Relaxed structures: Ta7Co6

Hydrostatic pressure was applied to Ta7Co6. The atoms and the lattice relaxed at each pressure.

Ta7Co6 (R-3m), relaxed in r2SCAN (VASP):
{"group": "R-3m", "cell": {"a": 4.935, "c": 26.037}, "sites": [["Co", "18h", 0.0077, 0.5039, 0.4117], ["Ta", "3a", 0, 0, 0], ["Ta", "6c", 0, 0, 0.1662], ["Ta", "6c", 0, 0, 0.3457], ["Ta", "6c", 0, 0, 0.4497]]}

Ta7Co6 (R-3m), at 1.5 GPa, relaxed in r2SCAN (VASP):
{"group": "R-3m", "cell": {"a": 4.925, "c": 25.989}, "sites": [["Co", "18h", 0.0077, 0.5039, 0.4117], ["Ta", "3a", 0, 0, 0], ["Ta", "6c", 0, 0, 0.1662], ["Ta", "6c", 0, 0, 0.3458], ["Ta", "6c", 0, 0, 0.4498]]}

Ta7Co6 (R-3m), at 1.5 GPa, relaxed in PBEsol (VASP):
{"group": "R-3m", "cell": {"a": 4.894, "c": 25.887}, "sites": [["Co", "18h", 0.0075, 0.5038, 0.4118], ["Ta", "3a", 0, 0, 0], ["Ta", "6c", 0, 0, 0.1663], ["Ta", "6c", 0, 0, 0.3458], ["Ta", "6c", 0, 0, 0.4498]]}

Ta7Co6 (R-3m), at 3 GPa, relaxed in r2SCAN (VASP):
{"group": "R-3m", "cell": {"a": 4.915, "c": 25.939}, "sites": [["Co", "18h", 0.0077, 0.5039, 0.4117], ["Ta", "3a", 0, 0, 0], ["Ta", "6c", 0, 0, 0.1662], ["Ta", "6c", 0, 0, 0.3458], ["Ta", "6c", 0, 0, 0.4498]]}

Ta7Co6 (R-3m), at 3 GPa, relaxed in PBEsol (VASP):
{"group": "R-3m", "cell": {"a": 4.884, "c": 25.839}, "sites": [["Co", "18h", 0.0075, 0.5038, 0.4118], ["Ta", "3a", 0, 0, 0], ["Ta", "6c", 0, 0, 0.1663], ["Ta", "6c", 0, 0, 0.3458], ["Ta", "6c", 0, 0, 0.4498]]}

Ta7Co6 (R-3m), at 6 GPa, relaxed in r2SCAN (VASP):
{"group": "R-3m", "cell": {"a": 4.896, "c": 25.847}, "sites": [["Co", "18h", 0.0078, 0.5039, 0.4117], ["Ta", "3a", 0, 0, 0], ["Ta", "6c", 0, 0, 0.1662], ["Ta", "6c", 0, 0, 0.346], ["Ta", "6c", 0, 0, 0.4499]]}

Ta7Co6 (R-3m), at 6 GPa, relaxed in PBEsol (VASP):
{"group": "R-3m", "cell": {"a": 4.866, "c": 25.746}, "sites": [["Co", "18h", 0.0076, 0.5038, 0.4118], ["Ta", "3a", 0, 0, 0], ["Ta", "6c", 0, 0, 0.1663], ["Ta", "6c", 0, 0, 0.346], ["Ta", "6c", 0, 0, 0.4499]]}
